Orthorhombic LaTaFeSn2 from first principles

This crystal was derived from LaTa2Ge2 (I4/mmm) by replacing Ge by Sn, then making a 2 + 2 superlattice of Ta and Fe (110) planes (on the ordered crystal's own axes).

How was it computed?
Structure relaxed by r2SCAN in the program VASP. Relaxed separately: PBEsol (VASP) and the machine-learned potential SevenNet-l3i5.

Computing times, on virtual CPUs of a shared Intel Xeon server
Method | k-points | One run
r2SCAN (VASP) | 6×6×3 | not given
r2SCAN (GPAW) | 6×6×3 | 95 min on 8 CPUs
PBEsol (VASP) | 6×6×3 | not given
SevenNet-l3i5 | n/a | under 1 s on 1 CPU
PBEsol+DMFT (w2dynamics) | 6×6×4 | not given
One run is the wall time to compute the 20-atom cell from scratch, at fixed geometry with those k-points, plus any analysis of its bands, orbitals and charges, which differs between methods. DMFT's k-points and times are for primitive cells, which can have fewer atoms, and one run covers its bands and all the iterations of its loop.

A machine-learned potential finds that this structure, once disturbed, distorts and gains at least 6 meV per atom. r2SCAN tends to overstate a metal's moments. The density of states is a broadened average over interpolated bands, and can be 20% or more from the value at the Fermi level itself. The spins were started parallel, and another order may lie lower.

Where are the atoms?
data_LaTaFeSn2
_symmetry_space_group_name_H-M 'Cmmm'
_symmetry_Int_Tables_number 65
_cell_length_a 6.037
_cell_length_b 12.826
_cell_length_c 12.095
_cell_angle_alpha 90
_cell_angle_beta 90
_cell_angle_gamma 90
loop_
_atom_site_label
_atom_site_fract_x
_atom_site_fract_y
_atom_site_fract_z
Sn1 0 0.3867 0.254
Sn2 0 0.1069 0
Sn3 0 0.1308 0.5
La1 0 0 0.2545
La2 0 0.5 0
La3 0 0.5 0.5
Fe1 0.25 0.25 0.3616
Ta1 0.25 0.25 0.1222

What is known of its stability?
At 0 K, SevenNet-l3i5 finds it unstable, with imaginary vibration at the zone centre (down to 40i cm⁻¹).

What does the calculation predict?
Method | Formation energy (eV/atom) | Spin moment per atom (μB) | Volume per atom (Å³) | Density of states within 0.4 eV of E_F (states/eV per atom)
r2SCAN | −0.208 | 0.57 | 23.41 | 0.56
PBEsol | −0.183 | 0.43 | 22.38 | 0.78
SevenNet-l3i5 | −0.183 | n/a | 22.81 | n/a

It has no band gap in r2SCAN, and the states at the Fermi level are mainly Fe d and Ta d. Dynamical mean-field theory (PBEsol+DMFT in w2dynamics; U = 6.6 eV and J = 0.82 eV on Fe d; no 4f states) describes the paramagnet at 600 K. Such results depend on U and J. The paramagnet is a metal whose carriers scatter strongly off the large moments of Fe, so no mass enhancement is given. It has unscreened d moments of up to 2.3 μB.